Crystal record: TiNi3Al4 (I4/mmm)

The starting structure is that of NiAl (Pm-3m), with 1/4 of the Ni replaced by Ti in one ordered arrangement.

Method
Our DFT code relaxed the cell in r2SCAN, with our DFT code's soft PAW datasets, plane waves to 500 eV, Gaussian smearing of 0.1 eV. That geometry also served for the hybrid HSE06 (our DFT code). A copy was also relaxed with PBEsol (our DFT code).

Computing times, on virtual CPUs of a shared AMD EPYC server
Method | k-points | One run
r2SCAN (our DFT code) | 9×9×9 | 65 s on 2 CPUs
r2SCAN (VASP) | 9×9×9 | not given
PBEsol (our DFT code) | 9×9×9 | 60 s on 1 CPU
r2SCAN+rVV10 (our DFT code) | 9×9×9 | 84 s on 1 CPU
HSE06 (our DFT code) | 9×9×9 | 2.5 min on 16 CPUs
HSEsol (our DFT code) | 9×9×9 | 1.7 min on 16 CPUs
PBEsol+DMFT (w2dynamics) | 10×10×10 | not given
One run is the wall time to compute the 8-atom cell from scratch, at fixed geometry with those k-points, plus any analysis of its bands, orbitals and charges, which differs between methods. DMFT's k-points and times are for primitive cells, which can have fewer atoms, and one run covers its bands and all the iterations of its loop.

r2SCAN tends to overstate a metal's moments. HSE06 tends to make a metal's bands too wide and its moments too large, so a GGA is often nearer to measurement. The density of states is a broadened average over interpolated bands, and can be 20% or more from the value at the Fermi level itself. Bulk TiNi3Al4 was computed with parallel spins. At its relaxed geometry under PBEsol, one antiparallel start ends within 15 meV per magnetic atom, so the true order is left open. That test may not hold for r2SCAN, which finds much larger moments.

Structure
Tetragonal, I4/mmm (No. 139), with a = 3.894 Å, c = 13.723 Å
Al 8g (0, 1/2, 0.1365)
Ti 2a (0, 0, 0)
Ni 4e (0, 0, 0.2379), 2b (0, 0, 1/2)

Properties
Property | Method and value
Formation energy (eV/atom) | r2SCAN gives −0.542, PBEsol gives −0.523
Spin moment per atom (μB) | r2SCAN gives 0.19, HSE06 gives 0.25, PBEsol gives 0.13
Volume per atom (Å³) | r2SCAN gives 13.00, PBEsol gives 12.91
Bulk modulus (GPa) | PBEsol gives 147
Density of states at E_F (states/eV per atom) | r2SCAN gives 0.47, HSE06 gives 0.31, PBEsol gives 0.66

It has no band gap in r2SCAN, and the states at the Fermi level are mainly Ni d and Ti d. It has none in HSE06 or HSEsol either. Dynamical mean-field theory (PBEsol+DMFT in w2dynamics; U = 8.5 eV and J = 0.93 eV on Ni d; U = 3.7 eV and J = 0.57 eV on Ti d) describes the paramagnet at 600 K. Such results depend on U and J. The paramagnet is a Fermi liquid. It has a mass enhancement of 1.4 and no large unscreened d moment.

Stability
At 0 K, PBEsol finds no imaginary vibration at the zone centre, though the machine-learned potential SevenNet-0 finds a vibration that is very soft or unstable.